Relaxed structures: Te

In pure Te, one Te atom in 27 was replaced by P, Br or Sb. All runs used one cell of 27 atoms, in which the atoms and the lattice relaxed.

Te (P3121), relaxed in PBE (VASP) (doubtful: the k-mesh, or the interpolation on it, may be too coarse):
{"group": "P3_121", "cell": {"a": 4.59, "c": 5.906}, "sites": [["Te", "3b", 0, 0.7367, "1/6"]]}

P substituting for Te in Te (P3121), 1 in 27, relaxed in PBE (VASP) (doubtful: the k-mesh, or the interpolation on it, may be too coarse):
27
Lattice="-6.8529 -3.9565 5.8909 0.1186 -7.8994 -5.7423 6.7818 -4.0524 5.7423" pbc="T T T"
P -0.475 -6.921 -3.812
Te -0.556 -8.788 -2.083
Te 1.286 -7.879 0.036
Te -0.926 -11.9 0.095
Te -3.239 -7.877 0.093
Te -1.02 -3.945 0.069
Te 3.806 -11.821 0.188
Te -5.67 -11.74 0.35
Te 3.967 -6.92 1.931
Te 1.703 -2.999 1.931
Te -2.795 -10.861 2.01
Te 1.784 -10.884 1.993
Te -5.143 -6.916 2.017
Te -0.545 -6.871 2.001
Te -2.873 -2.938 1.999
Te -5.342 -9.136 3.822
Te 3.912 -9.06 3.844
Te -2.85 -12.969 3.941
Te 1.665 -13.014 3.917
Te -0.616 -9.04 3.896
Te -2.909 -5.077 3.914
Te 1.752 -5.047 3.925
Te -3.4 -8.022 5.827
Te -1.005 -11.899 5.908
Te 1.242 -7.967 5.856
Te -0.672 -6.944 7.752
Te -0.714 -9.034 9.716
